Relaxed structures: InSbTe3

The In and Sb atoms of InSbTe3 were arranged in different patterns on the sites that they share. All patterns used one cell of 10 atoms with 4 of these sites, and the atoms and the lattice relaxed.

InSbTe3 (P-1), relaxed in vdW-DF-cx (SIESTA):
{"group": "P-1", "cell": {"a": 4.286, "b": 7.44, "c": 10.157, "alpha": 82.86, "beta": 77.85, "gamma": 89.98}, "sites": [["In", "2i", 0.4013, 0.7998, 0.1979], ["Sb", "2i", 0.1002, 0.6974, 0.7995], ["Te", "1a", 0, 0, 0], ["Te", "1e", 0.5, 0.5, 0], ["Te", "2i", 0.181, 0.3906, 0.637], ["Te", "2i", 0.3155, 0.1022, 0.3707]]}

InSbTe3 (C2/m), relaxed in vdW-DF-cx (SIESTA):
{"group": "C2/m", "cell": {"a": 19.918, "b": 4.314, "c": 7.382, "beta": 97.8}, "sites": [["In", "4i", 0.1491, 0, 0.5496], ["Sb", "4i", 0.1519, 0.5, 0.0508], ["Te", "4i", 0.0662, 0, 0.8556], ["Te", "4i", 0.0674, 0.5, 0.3552], ["Te", "4i", 0.2476, 0.5, 0.734]]}

InSbTe3 (Cm), relaxed in PBE+D3(BJ) (VASP):
{"group": "Cm", "cell": {"a": 7.388, "b": 4.297, "c": 10.035, "beta": 104.47}, "sites": [["In", "2a", 0.3971, 0, 0.1955], ["Sb", "2a", 0.0976, 0.5, 0.7983], ["Te", "2a", 0.0013, 0, 0.002], ["Te", "2a", 0.2052, 0, 0.6242], ["Te", "2a", 0.2846, 0.5, 0.3538]]}

InSbTe3 (Cm), relaxed in vdW-DF-cx (SIESTA):
{"group": "Cm", "cell": {"a": 7.424, "b": 4.326, "c": 10.094, "beta": 104.15}, "sites": [["In", "2a", 0.3972, 0, 0.1968], ["Sb", "2a", 0.098, 0.5, 0.7971], ["Te", "2a", 0.0013, 0, 0.0038], ["Te", "2a", 0.2055, 0, 0.6217], ["Te", "2a", 0.2839, 0.5, 0.3544]]}
